Relaxed structures: Fe2PtNi

In Fe2PtNi, every Fe atom was replaced by Mn, Co or Mo. Each began in the structure of Fe2PtNi, and the atoms and the lattice relaxed within its symmetry.

Fe2PtNi (Pmmm), spin-polarized, relaxed in vdW-DF-cx (SIESTA):
{"group": "Pmmm", "cell": {"a": 2.627, "b": 3.616, "c": 5.182}, "sites": [["Fe", "2q", 0, 0, 0.2339], ["Ni", "1f", 0.5, 0.5, 0], ["Pt", "1h", 0.5, 0.5, 0.5]]}

Mn2PtNi (Pmmm), spin-polarized, relaxed in PBEsol (GPAW):
{"group": "Pmmm", "cell": {"a": 2.854, "b": 3.243, "c": 5.736}, "sites": [["Mn", "2q", 0, 0, 0.2341], ["Ni", "1f", 0.5, 0.5, 0], ["Pt", "1h", 0.5, 0.5, 0.5]]}

Mn2PtNi (Pmmm), spin-polarized, relaxed in vdW-DF-cx (SIESTA):
{"group": "Pmmm", "cell": {"a": 2.891, "b": 3.175, "c": 5.8}, "sites": [["Mn", "2q", 0, 0, 0.2336], ["Ni", "1f", 0.5, 0.5, 0], ["Pt", "1h", 0.5, 0.5, 0.5]]}

Co2PtNi (Pmmm), spin-polarized, relaxed in LDA (VASP):
{"group": "Pmmm", "cell": {"a": 2.564, "b": 3.534, "c": 5.039}, "sites": [["Co", "2q", 0, 0, 0.2296], ["Ni", "1f", 0.5, 0.5, 0], ["Pt", "1h", 0.5, 0.5, 0.5]]}

Co2PtNi (Pmmm), spin-polarized, relaxed in vdW-DF-cx (SIESTA):
{"group": "Pmmm", "cell": {"a": 2.591, "b": 3.579, "c": 5.11}, "sites": [["Co", "2q", 0, 0, 0.2293], ["Ni", "1f", 0.5, 0.5, 0], ["Pt", "1h", 0.5, 0.5, 0.5]]}

Mo2PtNi (Pmmm), relaxed in vdW-DF-cx (SIESTA):
{"group": "Pmmm", "cell": {"a": 2.667, "b": 3.954, "c": 5.307}, "sites": [["Mo", "2q", 0, 0, 0.235], ["Ni", "1f", 0.5, 0.5, 0], ["Pt", "1h", 0.5, 0.5, 0.5]]}

Mo2PtNi (Pmmm), held on the lattice of Fe2PtNi, relaxed in PBEsol (GPAW):
{"group": "Pmmm", "cell": {"a": 2.618, "b": 3.626, "c": 5.163}, "sites": [["Mo", "2q", 0, 0, 0.2326], ["Ni", "1f", 0.5, 0.5, 0], ["Pt", "1h", 0.5, 0.5, 0.5]]}

Mo2PtNi (Pmmm), held on the lattice of Fe2PtNi, relaxed in LDA (VASP):
{"group": "Pmmm", "cell": {"a": 2.585, "b": 3.574, "c": 5.101}, "sites": [["Mo", "2q", 0, 0, 0.2322], ["Ni", "1f", 0.5, 0.5, 0], ["Pt", "1h", 0.5, 0.5, 0.5]]}

Mo2PtNi (Pmmm), held on the lattice of Fe2PtNi, relaxed in vdW-DF-cx (SIESTA):
{"group": "Pmmm", "cell": {"a": 2.629, "b": 3.606, "c": 5.188}, "sites": [["Mo", "2q", 0, 0, 0.2317], ["Ni", "1f", 0.5, 0.5, 0], ["Pt", "1h", 0.5, 0.5, 0.5]]}
